Relaxed structures: IrPtGe2

Films of IrPtGe2 with (100) faces were cut to different thicknesses. Each has the bulk's composition, and bare surfaces. Indices refer to the conventional cell of the ordered crystal (Pmn21). The in-plane lattice was held at the bulk's, and all atoms relaxed.

IrPtGe2 (Pmn21), relaxed in r2SCAN+rVV10 (VASP):
{"group": "Pmn2_1", "cell": {"a": 3.674, "b": 5.548, "c": 6.215}, "sites": [["Ge", "2a", 0, 0.4348, 0.0851], ["Ge", "2a", 0, 0.9406, 0.4171], ["Ir", "2a", 0, 0.7478, 0.7981], ["Pt", "2a", 0, 0.2495, 0.6997]]}

The (100) surface of IrPtGe2 (Pmn21), 7.4 Å film, relaxed in r2SCAN+rVV10 (VASP):
16
Lattice="6.2162 0 0 0 5.5482 0 0 0 18.5145" pbc="T T F"
Ge 2.723 2.504 6.446
Ge 0.387 5.264 6.39
Pt 4.901 1.483 6.682
Ir 4.439 4.259 6.691
Ir 1.341 1.396 8.149
Pt 1.767 4.163 8.213
Ge 3.648 0.248 8.414
Ge 5.658 3.1 8.42
Ge 2.55 2.449 10.094
Ge 0.54 5.3 10.1
Pt 4.875 1.385 10.301
Ir 4.449 4.152 10.366
Ir 1.331 1.289 11.823
Pt 1.793 4.065 11.832
Ge 3.495 0.284 12.124
Ge 5.832 3.045 12.069
